Tetragonal CsNaHgO2 from first principles

This crystal was derived from CsRbHgO2 (I4mm) by replacing Rb by Na.

Method
We optimised the atoms and lattice with plane-wave HSE06 in VASP, keeping the symmetry. For comparison we relaxed it with r2SCAN (VASP) and the machine-learned potential SevenNet-l3i5+D3(BJ).

Computing times, on virtual CPUs of a shared Intel Xeon server
Method | k-points | One run
HSE06 (VASP) | 4×4×4 | not given
r2SCAN (VASP) | 6×6×6 | not given
LAK (VASP) | 6×6×6 | not given
TASK (GPAW) | 6×6×6 | 7.6 min on 2 CPUs
B3LYP (VASP) | 3×3×3 | not given
SevenNet-l3i5+D3(BJ) | n/a | under 1 s on 1 CPU
One run is the wall time to compute the 5-atom cell from scratch, at fixed geometry with those k-points, plus any analysis of its bands, orbitals and charges, which differs between methods. Semilocal runs correct the energies, forces and stresses of HSE06 (VASP) for a coarse k-mesh, and a single run's time leaves them out.

A machine-learned potential finds that this structure, once disturbed, distorts and gains at least 76 meV per atom. Spin-orbit coupling is left out of the properties listed below, though the crystal holds Hg. The HSE06 k-mesh is coarse, which can put its gap about 0.05 eV off.

Structure
The crystal is tetragonal (I4mm). Its primitive cell in extended XYZ format, in Å:
5
Lattice="-4.2456 0 0 0 4.2456 0 2.1228 -2.1228 -6.869" pbc="T T T"
O 0 0 -6.633
O 0 0 -2.681
Na -2.123 2.123 -2.058
Cs -2.123 2.123 -6.845
Hg 0 0 -4.647

Cs has 5 O at 2.71 to 3.01 Å.

Properties
Property | Method and value
Band gap (eV) | HSE06 gives 3.08, r2SCAN gives 2.01
Formation energy (eV/atom) | HSE06 gives −0.880, r2SCAN gives −1.009, SevenNet-l3i5+D3(BJ) gives −0.967
Volume per atom (Å³) | HSE06 gives 24.76, r2SCAN gives 24.36, SevenNet-l3i5+D3(BJ) gives 23.89
Harmonic-mean electron mass (m_e) | r2SCAN gives 0.730
Harmonic-mean hole mass (m_e) | r2SCAN gives 1.61
Highest TO phonon at Γ (cm⁻¹) | SevenNet-l3i5+D3(BJ) gives 628

In HSE06 the gap is indirect; the valence edge is mainly O p; the conduction edge is mainly Hg d and O p. TASK in the program GPAW disagrees on the harmonic-mean electron mass, giving 0.959 m_e.

Stability
At 0 K, PBEsol in the program Quantum ESPRESSO finds it unstable, with imaginary vibration at the zone centre (down to 116i cm⁻¹).